Tetragonal BaLa3Zn2 from first principles

BaLa3Zn2 was derived from BaSr3Zn2 (P4mm) by replacing Sr by La.

Our DFT code relaxed the cell in PBEsol, with our DFT code's soft PAW datasets, plane waves to 420 eV, Gaussian smearing of 0.1 eV. A copy was also relaxed with the hybrid HSE06 (our DFT code) and the machine-learned potential PET-OMat-S.

Computing times, on virtual CPUs of a shared AMD EPYC server
Method | k-points | One run
PBEsol (our DFT code) | 9×9×3 | 27 s on 1 CPU
r2SCAN (our DFT code) | 9×9×3 | 35 s on 1 CPU
HISS (our DFT code) | 7×7×3 | 1.7 min on 4 CPUs
HSE06 (our DFT code) | 7×7×3 | 94 s on 4 CPUs
PET-OMat-S | n/a | under 1 s on 1 CPU
One run is the wall time to compute the 6-atom cell from scratch, at fixed geometry with those k-points, plus any analysis of its bands, orbitals and charges, which differs between methods.

HSE06 tends to make a metal's bands too wide and its moments too large, so a GGA is often nearer to measurement. The density of states is a broadened average over interpolated bands, and can be 20% or more from the value at the Fermi level itself.

data_BaLa3Zn2
_symmetry_space_group_name_H-M 'P4mm'
_symmetry_Int_Tables_number 99
_cell_length_a 3.832
_cell_length_b 3.832
_cell_length_c 12.614
_cell_angle_alpha 90
_cell_angle_beta 90
_cell_angle_gamma 90
loop_
_atom_site_label
_atom_site_fract_x
_atom_site_fract_y
_atom_site_fract_z
Zn1 0 0 0.6107
Zn2 0.5 0.5 0.1733
La1 0 0 0.2922
La2 0.5 0.5 0.4848
La3 0.5 0.5 0.7416
Ba1 0 0 0.0023

Property | Method and value
Formation energy (eV/atom) | PBEsol gives −0.140, HSE06 gives −0.188, PET-OMat-S gives −0.159
Volume per atom (Å³) | PBEsol gives 30.87, HSE06 gives 34.16, PET-OMat-S gives 33.56
Bulk modulus (GPa) | PBEsol gives 28, HSE06 gives 28, PET-OMat-S gives 25
Density of states at E_F (states/eV per atom) | PBEsol gives 1.00, HSE06 gives 0.61
Shear modulus (GPa) | PBEsol gives 19, HSE06 gives 19, PET-OMat-S gives 15
Debye temperature from elasticity (K) | PBEsol gives 184, HSE06 gives 188, PET-OMat-S gives 167

It has no band gap in PBEsol. It has none in HISS or HSE06 either. MS-B86bl in the program VASP has no result, as it failed a test of convergence.

At 0 K, PBEsol finds no imaginary vibration at the zone centre.